Relaxed structures: Sc3Al2N5

The amount of O in Sc3Al2N5 was varied, by putting it in place of one N atom (next to 4 Al and 2 Sc) in cells of 20 and 10 atoms. In each cell the atoms and the lattice relaxed.

O substituting for N (next to 4 Al and 2 Sc) in Sc3Al2N5 (I4/mmm), 10% O, spin-polarized, relaxed in PBEsol (VASP):
20
Lattice="-3.0799 3.0831 0.0002 -3.0806 -3.0838 -0.0002 1.5403 1.5427 10.742" pbc="T T T"
Sc -4.622 1.532 0.014
N -3.081 -0.006 0.105
N -3.083 3.077 0.109
N -1.542 -1.515 2.135
Al -3.118 -0.096 2.138
O -1.542 1.66 2.134
Al -3.047 2.988 2.138
N -3.081 -0.001 4.127
N -0.003 -0.001 4.126
Sc -4.622 1.538 4.267
Sc -1.542 1.534 4.318
Sc -3.082 -0.004 6.462
N -1.542 1.538 6.546
Sc -3.082 3.079 6.47
N -4.622 1.538 6.557
N -3.083 -0.001 8.629
N -0.002 -0.002 8.627
Al -4.621 1.533 8.568
Al -1.543 1.534 8.57
Sc -0.002 3.069 10.701

O substituting for N (next to 4 Al and 2 Sc) in Sc3Al2N5 (I4/mmm), 20% O, relaxed in PBEsol (VASP):
10
Lattice="0 -3.108 0.0006 -3.0965 0 0 1.5482 -1.552 -10.7326" pbc="T T T"
N -1.572 -1.533 -10.489
O -0.023 -2.914 -8.582
Al -1.572 -1.788 -8.571
N -1.572 -1.53 -6.671
Sc -0.023 -3.099 -6.404
Sc -1.572 -1.54 -4.308
N -0.023 -3.095 -4.188
Al -0.023 -3.111 -2.241
N -1.572 -1.529 -2.099
Sc -1.572 -1.557 -0.016
